Relaxed structures: GdOCl

Films of GdOCl with (100) faces were cut to different thicknesses. Each has the bulk's composition, and bare surfaces. The in-plane lattice was held at the bulk's, and all atoms relaxed.

The (100) surface of GdOCl (P4/nmm), 3.9 Å film, spin-polarized, relaxed in PBEsol:
6
Lattice="3.8995 0 0 0 6.6489 0 0 0 14.9498" pbc="T T F"
Cl 1.95 3.865 5.991
O 0 0.599 6.683
Gd 1.95 1.383 7.376
Gd 0 5.266 7.574
O 1.95 6.05 8.267
Cl 0 2.784 8.959

The (100) surface of GdOCl (P4/nmm), 3.9 Å film, spin-polarized, relaxed in r2SCAN:
6
Lattice="3.9373 0 0 0 6.7495 0 0 0 14.9498" pbc="T T F"
Cl 1.969 3.917 5.986
O 0 0.603 6.683
Gd 1.969 1.392 7.37
Gd 0 5.358 7.58
O 1.969 6.147 8.267
Cl 0 2.832 8.963

The (100) surface of GdOCl (P4/nmm), 5.8 Å film, spin-polarized, relaxed in PBEsol:
9
Lattice="3.8995 0 0 0 6.6489 0 0 0 16.8995" pbc="T T F"
Cl 1.95 4.021 6.431
O 0 0.202 6.512
Gd 1.95 1.168 6.659
Cl 0 2.468 8.45
Gd 0 5.448 8.45
O 1.95 6.573 8.45
Gd 1.95 1.168 10.24
O 0 0.202 10.387
Cl 1.95 4.021 10.468

The (100) surface of GdOCl (P4/nmm), 5.8 Å film, spin-polarized, relaxed in r2SCAN:
9
Lattice="3.9373 0 0 0 6.7495 0 0 0 16.8995" pbc="T T F"
Cl 1.969 4.066 6.374
O 0 0.214 6.504
Gd 1.969 1.179 6.641
Cl 0 2.513 8.45
Gd 0 5.55 8.45
O 1.969 6.671 8.45
Gd 1.969 1.179 10.259
O 0 0.214 10.396
Cl 1.969 4.066 10.525

The (100) surface of GdOCl (P4/nmm), 7.8 Å film, spin-polarized, relaxed in PBEsol:
12
Lattice="3.8995 0 0 0 6.6489 0 0 0 18.8493" pbc="T T F"
Cl 1.95 4.202 6.427
O 0 0.412 6.499
Gd 1.95 1.396 6.798
Gd 0 5.595 8.222
O 1.95 0.056 8.484
Cl 0 2.53 8.577
Cl 1.95 4.119 10.273
O 0 6.593 10.365
Gd 1.95 1.054 10.627
Gd 0 5.253 12.051
Cl 0 2.447 12.422
O 1.95 6.237 12.35

The (100) surface of GdOCl (P4/nmm), 7.8 Å film, spin-polarized, relaxed in r2SCAN:
12
Lattice="3.9373 0 0 0 6.7495 0 0 0 18.8493" pbc="T T F"
Cl 1.969 4.257 6.392
O 0 0.425 6.475
Gd 1.969 1.41 6.777
Gd 0 5.697 8.205
O 1.969 0.054 8.47
Cl 0 2.553 8.575
Cl 1.969 4.197 10.274
O 0 6.695 10.379
Gd 1.969 1.052 10.644
Gd 0 5.339 12.073
O 1.969 6.324 12.374
Cl 0 2.492 12.457

The (100) surface of GdOCl (P4/nmm), 9.7 Å film, spin-polarized, relaxed in PBEsol:
15
Lattice="3.8995 0 0 0 6.6489 0 0 0 20.799" pbc="T T F"
O 0 0.271 6.491
Cl 1.95 4.05 6.458
Gd 1.95 1.234 6.719
Gd 0 5.458 8.332
O 1.95 6.588 8.438
Cl 0 2.446 8.583
Gd 1.95 1.048 10.4
Cl 1.95 4.174 10.4
O 0 6.551 10.4
Cl 0 2.446 12.216
O 1.95 6.588 12.362
Gd 0 5.458 12.467
Gd 1.95 1.234 14.08
O 0 0.271 14.308
Cl 1.95 4.05 14.341

The (100) surface of GdOCl (P4/nmm), 9.7 Å film, spin-polarized, relaxed in r2SCAN:
15
Lattice="3.9373 0 0 0 6.7495 0 0 0 20.799" pbc="T T F"
Cl 1.969 4.102 6.407
O 0 0.284 6.458
Gd 1.969 1.244 6.684
Gd 0 5.555 8.31
O 1.969 6.687 8.414
Cl 0 2.476 8.573
Gd 1.969 1.041 10.4
Cl 1.969 4.263 10.4
O 0 6.652 10.4
Cl 0 2.476 12.226
O 1.969 6.687 12.385
Gd 0 5.555 12.489
Gd 1.969 1.244 14.115
O 0 0.284 14.341
Cl 1.969 4.102 14.392
